Relaxed structures: NiCu

A uniaxial stress strained NiCu along [110]. Positive strain is tensile. Indices refer to the conventional cell of the ordered crystal (P4/mmm). On the cubic axes of the simpler crystal in which Ni and Cu aren't told apart, [110] is of the type <100>. The atoms and the rest of the lattice relaxed, so that the only stress is the imposed one.

NiCu (P4/mmm), relaxed in LDA (GPAW):
{"group": "P4/mmm", "cell": {"a": 2.44, "c": 3.507}, "sites": [["Cu", "1a", 0, 0, 0], ["Ni", "1d", 0.5, 0.5, 0.5]]}

NiCu (P4/mmm), -1% uniaxial strain along [110], relaxed in LDA (GPAW):
{"group": "Cmmm", "cell": {"a": 3.415, "b": 3.466, "c": 3.521}, "sites": [["Cu", "2a", 0, 0, 0], ["Ni", "2c", 0, 0.5, 0.5]]}

NiCu (P4/mmm), -0.5% uniaxial strain along [110], relaxed in LDA (GPAW):
{"group": "Cmmm", "cell": {"a": 3.433, "b": 3.458, "c": 3.514}, "sites": [["Cu", "2a", 0, 0, 0], ["Ni", "2c", 0, 0.5, 0.5]]}

NiCu (P4/mmm), +0.5% uniaxial strain along [110], relaxed in LDA (GPAW):
{"group": "Cmmm", "cell": {"a": 3.442, "b": 3.467, "c": 3.501}, "sites": [["Cu", "2a", 0, 0, 0], ["Ni", "2c", 0, 0.5, 0.5]]}

NiCu (P4/mmm), +1% uniaxial strain along [110], relaxed in LDA (GPAW):
{"group": "Cmmm", "cell": {"a": 3.434, "b": 3.484, "c": 3.495}, "sites": [["Cu", "2a", 0, 0, 0], ["Ni", "2c", 0, 0.5, 0.5]]}

NiCu (P4/mmm), +1% uniaxial strain along [110], other dimensions held, relaxed in LDA (GPAW):
{"group": "Cmmm", "cell": {"a": 3.45, "b": 3.484, "c": 3.507}, "sites": [["Cu", "2a", 0, 0, 0], ["Ni", "2c", 0, 0.5, 0.5]]}
